Relaxed structures: In2SeS

Sheets with different numbers of layers were taken from layered In2SeS, stacked as in the bulk. Each sheet stands free in vacuum, and its atoms and in-plane lattice relaxed.

In2SeS (Cm), relaxed in PBE+D3(BJ) (VASP):
{"group": "Cm", "cell": {"a": 16.571, "b": 3.958, "c": 12.248, "beta": 123.85}, "sites": [["In", "2a", 0.0179, 0.5, 0.3768], ["In", "2a", 0.1681, 0.5, 0.3374], ["In", "2a", 0.182, 0, 0.7036], ["In", "2a", 0.3323, 0, 0.6625], ["In", "2a", 0.3472, 0.5, 0.0352], ["In", "2a", 0.4988, 0.5, 0.9979], ["S", "2a", 0.0652, 0.5, 0.6133], ["S", "2a", 0.2303, 0, 0.9404], ["S", "2a", 0.3412, 0.5, 0.5389], ["Se", "2a", 0.015, 0.5, 0.8675], ["Se", "2a", 0.1815, 0, 0.2051], ["Se", "2a", 0.3899, 0.5, 0.2792]]}

A sheet of In2SeS (Cm), 2 layers, relaxed in PBE+D3(BJ) (VASP):
24
Lattice="10.4459 -0.0028 0 -0.7483 3.8853 0 0 0 26.6291" pbc="T T F"
Se 2.259 0.435 6.494
Se 8.918 1.718 6.485
S 5.223 3.021 6.664
In 6.677 1.286 7.83
In 3.013 2.595 7.827
In 9.689 3.881 7.811
In 6.697 1.29 10.629
In 3.019 2.596 10.618
In 9.666 3.876 10.61
S 8.929 1.72 11.758
S 5.237 3.023 11.793
Se 2.235 0.43 11.925
Se 0.722 2.154 14.748
Se 7.401 3.44 14.698
S 4.426 0.852 14.857
In 8.895 1.713 16.043
In 5.145 3.006 16.005
In 2.235 0.431 16.066
In 8.875 1.709 18.839
In 5.166 3.01 18.806
In 2.233 0.43 18.857
S 4.47 0.861 19.99
S 7.381 3.436 19.976
Se 0.694 2.148 20.172
